Relaxed structures: Be2C

A uniaxial stress strained Be2C along [110]. Positive strain is tensile. The atoms and the rest of the lattice relaxed, so that the only stress is the imposed one.

Be2C (Fm-3m), -1.5% uniaxial strain along [110], relaxed in PBEsol (VASP):
{"group": "Immm", "cell": {"a": 3.006, "b": 3.059, "c": 4.318}, "sites": [["Be", "4j", 0, 0.5, 0.2503], ["C", "2a", 0, 0, 0]]}

Be2C (Fm-3m), -1.5% uniaxial strain along [110], relaxed in PBE (Quantum ESPRESSO):
{"group": "Immm", "cell": {"a": 3.017, "b": 3.072, "c": 4.334}, "sites": [["Be", "4j", 0, 0.5, 0.2504], ["C", "2a", 0, 0, 0]]}

Be2C (Fm-3m), +1.5% uniaxial strain along [110], relaxed in PBEsol (VASP):
{"group": "Immm", "cell": {"a": 3.044, "b": 3.097, "c": 4.314}, "sites": [["Be", "4j", 0, 0.5, 0.2504], ["C", "2a", 0, 0, 0]]}

Be2C (Fm-3m), +1.5% uniaxial strain along [110], relaxed in PBE (Quantum ESPRESSO):
{"group": "Immm", "cell": {"a": 3.055, "b": 3.109, "c": 4.331}, "sites": [["Be", "4j", 0, 0.5, 0.2505], ["C", "2a", 0, 0, 0]]}

Be2C (Fm-3m), +3% uniaxial strain along [110], relaxed in PBEsol (VASP):
{"group": "Immm", "cell": {"a": 3.036, "b": 3.143, "c": 4.314}, "sites": [["Be", "4j", 0, 0.5, 0.251], ["C", "2a", 0, 0, 0]]}

Be2C (Fm-3m), +3% uniaxial strain along [110], relaxed in PBE (Quantum ESPRESSO):
{"group": "Immm", "cell": {"a": 3.047, "b": 3.155, "c": 4.331}, "sites": [["Be", "4j", 0, 0.5, 0.2512], ["C", "2a", 0, 0, 0]]}

Be2C (Fm-3m), +3% uniaxial strain along [110], other dimensions held, relaxed in PBEsol (VASP):
{"group": "Immm", "cell": {"a": 3.052, "b": 3.143, "c": 4.316}, "sites": [["Be", "4j", 0, 0.5, 0.2509], ["C", "2a", 0, 0, 0]]}

Be2C (Fm-3m), +3% uniaxial strain along [110], other dimensions held, relaxed in PBE (Quantum ESPRESSO):
{"group": "Immm", "cell": {"a": 3.063, "b": 3.155, "c": 4.332}, "sites": [["Be", "4j", 0, 0.5, 0.251], ["C", "2a", 0, 0, 0]]}
